Relaxed structures: SnGeSi2O8

In SnGeSi2O8, every Sn atom was replaced by Zr or W. Each began in the structure of SnGeSi2O8, and the atoms and the lattice relaxed within its symmetry.

SnGeSi2O8 (Pm), relaxed in PBE (ABINIT):
{"group": "Pm", "cell": {"a": 4.401, "b": 2.883, "c": 8.967, "beta": 90.1}, "sites": [["Ge", "1b", 0.5001, 0.5, 0.7307], ["O", "1a", 0.3014, 0, 0.3568], ["O", "1a", 0.3107, 0, 0.8267], ["O", "1a", 0.6795, 0, 0.1798], ["O", "1a", 0.7076, 0, 0.636], ["O", "1b", 0.1805, 0.5, 0.583], ["O", "1b", 0.2292, 0.5, 0.118], ["O", "1b", 0.7843, 0.5, 0.896], ["O", "1b", 0.8041, 0.5, 0.4042], ["Si", "1a", 0.9994, 0, 0.4935], ["Si", "1b", 0.501, 0.5, 0.2677], ["Sn", "1a", 0.0023, 0, 0.0075]]}

ZrGeSi2O8 (Pm), relaxed in PBE (ABINIT):
{"group": "Pm", "cell": {"a": 4.43, "b": 2.889, "c": 9.042, "beta": 90.01}, "sites": [["Ge", "1b", 0.4983, 0.5, 0.7272], ["O", "1a", 0.3031, 0, 0.3603], ["O", "1a", 0.3103, 0, 0.8241], ["O", "1a", 0.6818, 0, 0.1824], ["O", "1a", 0.7054, 0, 0.6329], ["O", "1b", 0.1769, 0.5, 0.5834], ["O", "1b", 0.2334, 0.5, 0.1224], ["O", "1b", 0.7833, 0.5, 0.8922], ["O", "1b", 0.8062, 0.5, 0.404], ["Si", "1a", 0.9992, 0, 0.4932], ["Si", "1b", 0.5012, 0.5, 0.2705], ["Zr", "1a", 0.0009, 0, 0.0074]]}
